Relaxed structures from a DFT study of interstitial H in SiC (F-43m)

They can include metastable forms and reference structures, such as a clean host or a free molecule. Learned potentials proposed many of the starting structures, and made any amorphous part.

A periodic cell (C36HSi36, charge +1), relaxed in HSE06:
73
Lattice="0 -4.3567 8.7134 8.7134 0 4.3567 -4.3567 8.7134 0" pbc="T T T"
C 1.133 1.12 1.122
C -1.109 3.277 1.078
H 1.712 1.796 1.784
Si 2.223 -0.093 2.215
Si -0.108 2.223 2.223
Si -2.193 4.368 2.182
Si 0.015 6.526 2.182
C 1.083 -1.107 3.274
C -1.111 1.081 3.278
C 3.261 1.077 3.262
C 1.076 3.26 3.259
C -1.087 5.444 3.265
C 3.268 5.445 3.266
C 1.095 7.626 3.269
Si 4.343 8.708 4.348
Si -0.002 -0.003 4.36
Si 4.361 -0.005 4.361
Si 2.172 2.173 4.363
Si 6.519 2.179 4.353
Si -0.002 4.362 4.362
Si 4.351 4.353 4.355
Si -2.174 6.524 4.365
Si 2.185 6.538 4.354
C 3.267 -1.091 5.445
C 1.083 1.087 5.442
C 5.44 1.09 5.446
C -1.09 3.264 5.445
C 3.262 3.263 5.439
C -3.269 5.442 5.446
C 1.099 5.447 5.439
C 5.441 5.446 5.44
C 3.28 7.641 5.452
Si -0.002 -2.178 6.523
Si 2.182 0.01 6.525
Si 6.52 -0.002 6.535
Si -0.001 2.178 6.536
Si 4.351 2.181 6.535
Si -2.175 4.356 6.526
Si 2.18 4.354 6.533
Si 0.014 6.538 6.523
Si 4.353 6.525 6.534
C 1.082 -1.083 7.607
C 5.443 -1.09 7.626
C -1.09 1.084 7.621
C 3.265 1.09 7.623
C -3.259 3.286 7.642
C 1.09 3.265 7.622
C 5.442 3.268 7.622
C -1.074 5.437 7.608
C 3.265 5.444 7.621
Si 2.223 -2.141 8.619
Si 6.536 -2.181 8.71
Si 0.001 0.006 8.711
Si 4.358 0.009 8.711
Si -2.175 2.168 8.712
Si 2.182 2.184 8.713
Si 6.518 2.184 8.725
Si 0.015 4.355 8.713
Si 4.353 4.357 8.711
C 5.452 -3.269 9.806
C 3.262 -1.096 9.791
C 7.62 -1.09 9.799
C 1.093 1.087 9.797
C 5.439 1.091 9.813
C -1.074 3.25 9.794
C 3.271 3.27 9.807
Si 4.363 -2.184 10.887
Si 2.176 0.008 10.886
Si 6.532 -0.003 10.891
Si 4.355 2.185 10.899
Si 2.185 4.356 10.895
C 7.637 -3.259 11.996
C 5.438 -1.092 11.976

A periodic cell (C36HSi36, net moment 1 μB), relaxed in HSE06:
73
Lattice="0 -4.3567 8.7134 8.7134 0 4.3567 -4.3567 8.7134 0" pbc="T T T"
C 1.084 1.094 1.093
C -1.095 3.273 1.094
Si 2.172 0.006 2.183
Si -0.003 2.187 2.178
Si -2.184 4.364 2.182
Si 2.174 4.364 2.183
Si -0.005 6.543 2.181
C -1.096 1.094 3.249
C 1.085 -1.088 3.269
C 3.261 1.093 3.27
C 1.083 3.273 3.271
C -1.095 5.453 3.268
C 3.26 5.452 3.273
C 1.083 7.63 3.272
Si -0.006 0.005 4.36
Si 4.348 0.005 4.361
Si 8.707 0.006 4.364
Si 2.178 2.187 4.359
Si 6.528 2.184 4.365
Si -0.003 4.369 4.357
Si 4.35 4.364 4.363
Si -2.184 6.539 4.361
Si 2.172 6.542 4.361
C 3.262 -1.087 5.45
H -1.101 1.094 5.446
C 1.105 1.093 5.45
C 5.435 1.094 5.45
C -1.096 3.296 5.449
C 1.085 5.452 5.45
C 3.26 7.627 5.449
C 3.26 3.274 5.45
C -3.275 5.452 5.451
C 5.438 5.452 5.451
Si -0.005 -2.178 6.544
Si 4.351 -2.175 6.539
Si 2.178 0.002 6.542
Si 6.525 0.004 6.534
Si -0.006 2.184 6.54
Si 4.349 2.185 6.539
Si -2.186 4.369 6.543
Si 2.172 4.364 6.539
Si 4.349 6.54 6.54
C 1.083 -1.084 7.63
C 5.438 -1.084 7.628
C 3.261 1.095 7.629
C -3.274 3.275 7.63
C 1.086 3.277 7.632
C 5.435 3.277 7.625
C -1.096 5.452 7.631
C 3.26 5.451 7.627
C -1.095 1.094 7.652
Si 2.173 -2.173 8.719
Si 6.525 -2.178 8.716
Si -0.002 0.005 8.725
Si 4.346 0.004 8.717
Si -2.187 2.188 8.725
Si 2.174 2.185 8.72
Si 6.528 2.187 8.716
Si -0.007 4.364 8.719
Si 4.349 4.365 8.719
C 5.437 -3.262 9.808
C 3.26 -1.085 9.808
C 7.616 -1.106 9.808
C 1.086 1.096 9.809
C 5.417 1.095 9.808
C -1.095 3.275 9.807
C 3.26 3.277 9.808
Si 4.35 -2.172 10.897
Si 6.527 0.006 10.9
Si 4.345 2.19 10.9
Si 2.172 4.366 10.898
C 7.617 -3.263 11.99
C 5.436 -1.087 11.99

A periodic cell (C36HSi36, charge -1), relaxed in HSE06:
73
Lattice="0 -4.3567 8.7134 8.7134 0 4.3567 -4.3567 8.7134 0" pbc="T T T"
C 1.088 1.094 1.088
C -1.095 3.275 1.094
Si 2.166 0.006 2.191
Si -0.01 2.181 2.171
Si -2.189 4.358 2.188
Si 2.172 4.361 2.187
Si -0.008 6.543 2.18
C -1.098 1.095 3.222
C 1.073 -1.075 3.28
C 3.265 1.098 3.266
C 1.08 3.269 3.273
C 3.257 5.45 3.277
C -1.096 5.456 3.265
C 1.082 7.629 3.271
Si -0.046 0.045 4.4
Si 4.347 0.008 4.359
Si 8.709 0.003 4.365
Si -2.148 2.147 4.398
Si 2.184 2.182 4.364
Si 6.526 2.192 4.358
Si -0.008 4.373 4.361
Si 4.359 4.362 4.36
Si -2.193 6.546 4.357
Si 2.173 6.538 4.364
C 3.266 -1.092 5.45
H -1.096 1.095 5.449
C 5.432 1.094 5.445
C -1.096 3.322 5.45
C 3.266 3.275 5.449
C 3.26 7.623 5.447
C 1.133 1.092 5.45
C -3.274 5.452 5.452
C 1.087 5.453 5.45
C 5.435 5.455 5.456
Si -0.009 -2.182 6.539
Si 4.355 -2.174 6.542
Si 2.184 0.007 6.536
Si 6.529 0.009 6.527
Si -0.043 2.146 6.5
Si 4.357 2.188 6.546
Si -2.182 4.373 6.538
Si 2.167 4.355 6.54
Si 4.349 6.544 6.55
C 1.082 -1.082 7.627
C 5.444 -1.082 7.63
C 3.262 1.094 7.629
C -3.272 3.271 7.628
C 1.072 3.266 7.621
C 5.446 3.267 7.638
C 3.257 5.443 7.624
C -1.096 5.457 7.633
C -1.094 1.095 7.678
Si 2.173 -2.171 8.719
Si 6.531 -2.186 8.72
Si -0.006 0.009 8.728
Si 4.343 0.009 8.721
Si -2.184 2.182 8.732
Si 2.167 2.189 8.711
Si -0.007 4.359 8.713
Si 4.355 4.359 8.717
C 5.432 -3.265 9.805
C 3.257 -1.085 9.808
C 7.617 -1.133 9.808
C 1.091 1.096 9.811
C 5.39 1.096 9.809
C -1.097 3.278 9.811
C 3.255 3.279 9.809
Si 4.359 -2.164 10.897
Si 6.567 0.045 10.86
Si 4.339 2.184 10.895
Si 2.17 4.368 10.896
C 7.619 -3.266 11.993
C 5.449 -1.074 11.979

A periodic cell (C36HSi36, charge +1), relaxed in DD-RSH-CAM:
73
Lattice="0 -4.3567 8.7134 8.7134 0 4.3567 -4.3567 8.7134 0" pbc="T T T"
C 1.132 1.118 1.121
C -1.109 3.277 1.078
H 1.71 1.795 1.783
Si 2.223 -0.093 2.214
Si -0.107 2.222 2.222
Si -2.193 4.368 2.182
Si 0.015 6.526 2.183
C 1.083 -1.107 3.274
C -1.111 1.081 3.278
C 3.261 1.077 3.262
C 1.076 3.26 3.259
C -1.087 5.444 3.265
C 3.268 5.444 3.266
C 1.095 7.626 3.269
Si 4.342 8.707 4.347
Si -0.002 -0.003 4.36
Si 4.36 -0.005 4.361
Si 2.172 2.173 4.363
Si 6.519 2.179 4.354
Si -0.002 4.362 4.362
Si 4.351 4.353 4.355
Si -2.173 6.524 4.365
Si 2.185 6.538 4.354
C 3.267 -1.091 5.445
C 1.083 1.087 5.443
C 5.44 1.09 5.446
C -1.09 3.264 5.445
C 3.262 3.262 5.439
C -3.269 5.442 5.446
C 1.099 5.447 5.439
C 5.441 5.446 5.44
C 3.28 7.641 5.453
Si -0.002 -2.178 6.522
Si 2.182 0.01 6.525
Si 6.52 -0.001 6.535
Si 0 2.179 6.536
Si 4.351 2.181 6.535
Si -2.174 4.357 6.526
Si 2.18 4.354 6.533
Si 0.014 6.538 6.523
Si 4.354 6.525 6.535
C 1.082 -1.083 7.607
C 5.443 -1.09 7.626
C -1.09 1.084 7.621
C 3.265 1.09 7.623
C -3.258 3.286 7.642
C 1.09 3.266 7.622
C 5.442 3.268 7.622
C -1.073 5.438 7.608
C 3.265 5.444 7.621
Si 2.223 -2.141 8.62
Si 6.536 -2.18 8.71
Si 0.002 0.006 8.712
Si 4.358 0.009 8.712
Si -2.174 2.168 8.713
Si 2.182 2.184 8.713
Si 6.519 2.184 8.725
Si 0.015 4.356 8.713
Si 4.354 4.357 8.711
C 5.453 -3.269 9.806
C 3.263 -1.096 9.791
C 7.62 -1.09 9.799
C 1.093 1.087 9.797
C 5.439 1.091 9.813
C -1.074 3.249 9.794
C 3.271 3.27 9.806
Si 4.363 -2.184 10.887
Si 2.176 0.008 10.886
Si 6.532 -0.003 10.891
Si 4.355 2.185 10.899
Si 2.186 4.356 10.895
C 7.636 -3.258 11.995
C 5.438 -1.092 11.976

A periodic cell (C36HSi36, net moment 1 μB), relaxed in DD-RSH-CAM:
73
Lattice="0 -4.3567 8.7134 8.7134 0 4.3567 -4.3567 8.7134 0" pbc="T T T"
C 1.084 1.094 1.093
C -1.095 3.273 1.094
Si 2.172 0.006 2.183
Si -0.003 2.187 2.178
Si -2.184 4.364 2.182
Si 2.174 4.364 2.183
Si -0.005 6.543 2.181
C -1.096 1.094 3.249
C 1.085 -1.088 3.269
C 3.261 1.093 3.27
C 1.083 3.273 3.271
C -1.095 5.453 3.268
C 3.26 5.452 3.273
C 1.083 7.63 3.272
Si -0.006 0.005 4.36
Si 4.348 0.005 4.361
Si 8.707 0.006 4.364
Si 2.178 2.187 4.359
Si 6.528 2.184 4.365
Si -0.003 4.369 4.357
Si 4.35 4.364 4.363
Si -2.184 6.539 4.361
Si 2.172 6.542 4.361
C 3.262 -1.087 5.45
H -1.101 1.094 5.446
C 1.105 1.093 5.45
C 5.435 1.094 5.45
C -1.096 3.296 5.449
C 1.085 5.452 5.45
C 3.26 7.627 5.449
C 3.26 3.274 5.45
C -3.275 5.452 5.451
C 5.438 5.452 5.451
Si -0.005 -2.178 6.544
Si 4.351 -2.175 6.539
Si 2.178 0.002 6.542
Si 6.525 0.004 6.534
Si -0.006 2.184 6.54
Si 4.349 2.185 6.539
Si -2.186 4.369 6.543
Si 2.172 4.364 6.539
Si 4.349 6.54 6.54
C 1.083 -1.084 7.63
C 5.438 -1.084 7.628
C 3.261 1.095 7.629
C -3.274 3.275 7.63
C 1.086 3.277 7.632
C 5.435 3.277 7.625
C -1.096 5.452 7.631
C 3.26 5.451 7.627
C -1.095 1.094 7.652
Si 2.173 -2.173 8.719
Si 6.525 -2.178 8.716
Si -0.002 0.005 8.725
Si 4.346 0.004 8.717
Si -2.187 2.188 8.725
Si 2.174 2.185 8.72
Si 6.528 2.187 8.716
Si -0.007 4.364 8.719
Si 4.349 4.365 8.719
C 5.437 -3.262 9.808
C 3.26 -1.085 9.808
C 7.616 -1.106 9.808
C 1.086 1.096 9.809
C 5.417 1.095 9.808
C -1.095 3.275 9.807
C 3.26 3.277 9.808
Si 4.35 -2.172 10.897
Si 6.527 0.006 10.9
Si 4.345 2.19 10.9
Si 2.172 4.366 10.898
C 7.617 -3.263 11.99
C 5.436 -1.087 11.99

A periodic cell (C36HSi36, charge -1), relaxed in DD-RSH-CAM:
73
Lattice="0 -4.3567 8.7134 8.7134 0 4.3567 -4.3567 8.7134 0" pbc="T T T"
C 1.088 1.093 1.088
C -1.095 3.275 1.094
Si 2.167 0.006 2.19
Si -0.01 2.18 2.171
Si -2.189 4.359 2.188
Si 2.171 4.361 2.188
Si -0.008 6.543 2.18
C -1.099 1.095 3.223
C 1.072 -1.075 3.28
C 3.264 1.097 3.266
C 1.079 3.268 3.273
C 3.256 5.45 3.277
C -1.096 5.455 3.265
C 1.082 7.629 3.271
Si -0.046 0.045 4.4
Si 4.347 0.008 4.359
Si 8.709 0.003 4.365
Si -2.149 2.147 4.398
Si 2.184 2.182 4.364
Si 6.526 2.191 4.358
Si -0.008 4.373 4.361
Si 4.358 4.362 4.36
Si -2.192 6.546 4.357
Si 2.173 6.538 4.364
C 3.266 -1.092 5.45
H -1.096 1.095 5.449
C 5.432 1.094 5.445
C -1.096 3.321 5.45
C 3.265 3.275 5.449
C 3.26 7.623 5.447
C 1.133 1.092 5.45
C -3.274 5.452 5.452
C 1.087 5.453 5.45
C 5.434 5.454 5.455
Si -0.009 -2.182 6.538
Si 4.356 -2.174 6.542
Si 2.184 0.008 6.536
Si 6.53 0.01 6.527
Si -0.043 2.146 6.5
Si 4.356 2.188 6.546
Si -2.182 4.374 6.538
Si 2.168 4.355 6.54
Si 4.349 6.544 6.55
C 1.082 -1.081 7.626
C 5.444 -1.082 7.631
C 3.262 1.094 7.629
C -3.271 3.271 7.628
C 1.072 3.266 7.621
C 5.446 3.267 7.638
C 3.257 5.444 7.624
C -1.096 5.457 7.633
C -1.094 1.095 7.678
Si 2.173 -2.171 8.719
Si 6.531 -2.186 8.72
Si -0.006 0.009 8.728
Si 4.343 0.01 8.722
Si -2.183 2.181 8.732
Si 2.168 2.189 8.711
Si -0.006 4.359 8.713
Si 4.355 4.36 8.717
C 5.432 -3.265 9.805
C 3.257 -1.085 9.808
C 7.617 -1.132 9.808
C 1.091 1.096 9.811
C 5.39 1.096 9.809
C -1.096 3.278 9.811
C 3.255 3.279 9.809
Si 4.358 -2.165 10.897
Si 6.567 0.045 10.86
Si 4.339 2.184 10.895
Si 2.17 4.369 10.896
C 7.619 -3.266 11.993
C 5.449 -1.074 11.979
